Relaxed structures: RuNiAl4

Biaxial strain was applied to RuNiAl4 in the (10-10) plane. Positive strain is tensile. Indices refer to the conventional cell of the ordered crystal (R-3m). On the cubic axes of the simpler crystal in which Ni and Ru aren't told apart, (10-10) is of the type {211}. The atoms and the rest of the lattice relaxed, so that the only stress is the imposed one.

RuNiAl4 (R-3m), +1% biaxial strain in the (10-10) plane, relaxed in PBEsol (VASP):
{"group": "C2/m", "cell": {"a": 6.908, "b": 4.071, "c": 7.149, "beta": 108.82}, "sites": [["Al", "4i", 0.1195, 0, 0.3655], ["Al", "4i", 0.1249, 0.5, 0.879], ["Ni", "2a", 0, 0, 0], ["Ru", "2d", 0, 0.5, 0.5]]}

RuNiAl4 (R-3m), +2% biaxial strain in the (10-10) plane, relaxed in PBEsol (VASP):
{"group": "C2/m", "cell": {"a": 6.836, "b": 4.111, "c": 7.203, "beta": 108.44}, "sites": [["Al", "4i", 0.117, 0, 0.3646], ["Al", "4i", 0.123, 0.5, 0.8776], ["Ni", "2a", 0, 0, 0], ["Ru", "2d", 0, 0.5, 0.5]]}

RuNiAl4 (R-3m), +3% biaxial strain in the (10-10) plane, relaxed in PBEsol (VASP):
{"group": "C2/m", "cell": {"a": 6.765, "b": 4.151, "c": 7.258, "beta": 108.05}, "sites": [["Al", "4i", 0.1145, 0, 0.3636], ["Al", "4i", 0.1209, 0.5, 0.8762], ["Ni", "2a", 0, 0, 0], ["Ru", "2d", 0, 0.5, 0.5]]}

RuNiAl4 (R-3m), +3% biaxial strain in the (10-10) plane, other dimensions held, relaxed in PBEsol (VASP):
{"group": "C2/m", "cell": {"a": 6.981, "b": 4.151, "c": 7.282, "beta": 108.64}, "sites": [["Al", "4i", 0.1193, 0, 0.3673], ["Al", "4i", 0.1236, 0.5, 0.877], ["Ni", "2a", 0, 0, 0], ["Ru", "2d", 0, 0.5, 0.5]]}
